Relaxed structures: HgSiN2

In HgSiN2, every Hg atom was replaced by Cu, Zn or Cd. Each began in the structure of HgSiN2, and the atoms and the lattice relaxed within its symmetry.

CdSiN2 (P-6m2), unstable to distortion according to a learned potential, relaxed in PBE+D3(BJ) (GPAW) (doubtful):
{"group": "P-6m2", "cell": {"a": 3.372, "c": 5.758}, "sites": [["Cd", "1a", 0, 0, 0], ["N", "1d", "1/3", "2/3", 0.5], ["N", "1e", "2/3", "1/3", 0], ["Si", "1b", 0, 0, 0.5]]}

CdSiN2 (P-6m2), held on the lattice of HgSiN2, relaxed in PBE+D3(BJ) (GPAW):
{"group": "P-6m2", "cell": {"a": 3.425, "c": 5.724}, "sites": [["Cd", "1a", 0, 0, 0], ["N", "1d", "1/3", "2/3", 0.5], ["N", "1e", "2/3", "1/3", 0], ["Si", "1b", 0, 0, 0.5]]}
